Relaxed structures: Ga3AlN4

Biaxial strain was applied to Ga3AlN4 in the (110) plane. Positive strain is tensile. The atoms and the rest of the lattice relaxed, so that the only stress is the imposed one.

Ga3AlN4 (P-43m), relaxed in LDA (VASP):
{"group": "P-43m", "cell": {"a": 4.433}, "sites": [["Al", "1a", 0, 0, 0], ["Ga", "3c", 0, 0.5, 0.5], ["N", "4e", 0.2453, 0.2453, 0.2453]]}

Ga3AlN4 (P-43m), +1% biaxial strain in the (110) plane, relaxed in LDA (VASP):
{"group": "Cmm2", "cell": {"a": 6.235, "b": 6.332, "c": 4.477}, "sites": [["Al", "2a", 0, 0, 0.0008], ["Ga", "2b", 0, 0.5, 0.0014], ["Ga", "4c", 0.25, 0.25, 0.5012], ["N", "4d", 0.2454, 0, 0.7535], ["N", "4e", 0, 0.2451, 0.2442]]}

Ga3AlN4 (P-43m), +2% biaxial strain in the (110) plane, relaxed in LDA (VASP):
{"group": "Cmm2", "cell": {"a": 6.204, "b": 6.394, "c": 4.522}, "sites": [["Al", "2a", 0, 0, 0.0015], ["Ga", "2b", 0, 0.5, 0.0025], ["Ga", "4c", 0.25, 0.25, 0.5021], ["N", "4d", 0.2454, 0, 0.7525], ["N", "4e", 0, 0.245, 0.2434]]}

Ga3AlN4 (P-43m), +3% biaxial strain in the (110) plane, relaxed in LDA (VASP):
{"group": "Cmm2", "cell": {"a": 6.176, "b": 6.457, "c": 4.566}, "sites": [["Al", "2a", 0, 0, 0.002], ["Ga", "2b", 0, 0.5, 0.0034], ["Ga", "4c", 0.25, 0.25, 0.5029], ["N", "4d", 0.2455, 0, 0.7517], ["N", "4e", 0, 0.2449, 0.2427]]}

Ga3AlN4 (P-43m), +3% biaxial strain in the (110) plane, other dimensions held, relaxed in LDA (VASP):
{"group": "Cmm2", "cell": {"a": 6.269, "b": 6.457, "c": 4.566}, "sites": [["Al", "2a", 0, 0, 0.0013], ["Ga", "2b", 0, 0.5, 0.0021], ["Ga", "4c", 0.25, 0.25, 0.5018], ["N", "4d", 0.2454, 0, 0.7528], ["N", "4e", 0, 0.245, 0.2437]]}
